Tetragonal Sc4AgZn from first principles

This crystal was modelled from Ti4AgZn (P4/mmm) by replacing Ti by Sc.

Method
Our DFT code relaxed the cell in r2SCAN, with our DFT code's soft PAW datasets, plane waves to 500 eV, Gaussian smearing of 0.1 eV. A copy was also relaxed with PBEsol (our DFT code).

Computing times, on virtual CPUs of a shared Intel Xeon server
Method | k-points | One run
r2SCAN (our DFT code) | 13×13×4 | 2.2 min on 1 CPU
PBEsol (our DFT code) | 13×13×4 | 78 s on 1 CPU
rMS-RPBEl (VASP) | 13×13×4 | not given
TPSS (VASP) | 13×13×4 | not given
HSE06 (our DFT code) | 11×11×3 | 1.8 min on 6 CPUs
One run is the wall time to compute the 6-atom cell from scratch, at fixed geometry with those k-points, plus any analysis of its bands, orbitals and charges, which differs between methods.

The plasma energy is the unscreened one, from the bands' slopes on the Fermi surface, which was sampled on a fine grid of its own, and not on the k-mesh. It is not the plasmon's energy, which is shifted by transitions between bands. Among metals that have been measured, Drude fits to optical data mostly come within 10% of such values for simple and noble metals. They are up to about 40% lower for transition metals and their compounds, and lower still for strongly correlated ones. The mean over directions is a root mean square. The resistivity is only the part that phonons cause in a perfect, ordered crystal, by the Boltzmann equation with harmonic phonons and no thermal expansion. In tests, half of 74 compounds measured 1.1 to 2 times r2SCAN's value, or 1.2 to 2.1 times PBEsol's, in part from their defects. A quarter measured more, carbides often several times as much, and a few about a third less than was computed. With a mean free path under about 3 nm a real metal's resistivity begins to saturate. That is left out, and may be why PBEsol puts titanium's and vanadium's about 25% high. Vanadium's is 60% high in r2SCAN, which makes its coupling too strong. The mean over directions is the inverse of the mean conductivity, and is near a polycrystal's value.

Structure
The crystal is tetragonal (P4/mmm). Its primitive cell in fractional coordinates:
a, b, c = 3.297, 3.297, 11.812 Å; α, β, γ = 90°, 90°, 90°
Sc 0 0 0.3578
Sc 0 0 0.6422
Sc 0.5 0.5 0.1533
Sc 0.5 0.5 0.8467
Zn 0.5 0.5 0.5
Ag 0 0 0

Properties
Method | Formation energy (eV/atom) | Volume per atom (Å³) | Resistivity from phonons at 300 K (mean over directions), in μΩ cm | Drude plasma energy (mean over directions), in eV
r2SCAN | −0.198 | 21.40 | 95.7 | 2.80
PBEsol | −0.187 | 20.60 | 104.8 | 2.81

It has no band gap in r2SCAN, and the states at the Fermi level are mainly Sc d. It has none in HSE06 either.

Stability
At 0 K, r2SCAN finds no imaginary vibration in a supercell of 192 atoms.